Crystal record: RuAu2O2F4 (C2/m)

This crystal was derived from RuAg2O2F4 (C2/m) by replacing Ag by Au.

Structure relaxed by PBEsol in the program GPAW. Relaxed separately: the machine-learned potential SevenNet-0 and r2SCAN (VASP).

Computing times, on virtual CPUs of a shared Intel Xeon server
Method | k-points | One run
PBEsol (GPAW) | 6×6×6 | 3.3 min on 4 CPUs
r2SCAN (VASP) | 6×6×6 | not given
SevenNet-0 | n/a | under 1 s on 1 CPU
One run is the wall time to compute the 9-atom cell from scratch, at fixed geometry with those k-points, plus any analysis of its bands, orbitals and charges, which differs between methods.

An atom moved by 1.0 Å as the cell relaxed, so its bonds may not be those that it was built with. The cell's proportions changed by 36% as it relaxed. A machine-learned potential finds that this structure, once disturbed, distorts and gains at least 45 meV per atom. Optical values are for the mean permittivity over polarisations, from direct transitions, broadened by 0.1 eV or more, and lack excitons, local fields and phonons. They have a k-mesh of their own, which can leave them a few per cent off. The onset of absorption is not the band gap. In tests on known crystals, it was typically 23% too low in PBEsol and 8% too low in r2SCAN. They have a k-mesh of their own (10×10×10), which can leave them a few per cent off. Free electrons have Gaussian fillings of 0.2 eV here, and an assumed damping of 0.1 eV. In tests on known metals, the reflectance of orange or red light was typically 5 points off, but up to 30 in coloured ones such as copper and gold. A review of the runs doubts the band gap, refractive index at 589 nm, reflectance at 589 nm, onset of strong absorption (10 per μm) and volume per atom from r2SCAN (VASP), as this method may have relaxed the cell to another structure than the given one.

The crystal is monoclinic (C2/m). Its primitive cell in extended XYZ format, in Å:
9
Lattice="5.3535 2.5372 -2.5594 5.3535 2.5372 2.5594 0.2527 -5.0046 0" pbc="T T T"
O 0.966 -1.46 0
O 9.994 1.53 0
F 6.829 -1.707 -1.246
F 4.131 1.777 1.246
F 4.131 1.777 -1.246
F 6.829 -1.707 1.246
Ru 0 0 0
Au 2.835 -2.107 0
Au 8.125 2.177 0

At 0 K, SevenNet-0 finds it unstable, with imaginary vibration at the zone centre (down to 97i cm⁻¹).

Property | Method and value
Band gap (eV) | PBEsol gives 0.00, r2SCAN gives 0.58
Formation energy (eV/atom) | PBEsol gives −0.827, SevenNet-0 gives −0.903, r2SCAN gives −1.005
Volume per atom (Å³) | PBEsol gives 15.60, SevenNet-0 gives 18.40, r2SCAN gives 16.84
Onset of strong absorption (10 per μm), in eV | r2SCAN gives 1.00
Reflectance at 589 nm (%) | PBEsol gives 40.9, r2SCAN gives 59.6
Refractive index at 589 nm | PBEsol gives 1.41, r2SCAN gives 1.81

It has no band gap in PBEsol. In VASP, PBEsol gives a reflectance at 589 nm of 46.5%. AM05 in the program VASP has no result, as it relaxes the crystal to another structure.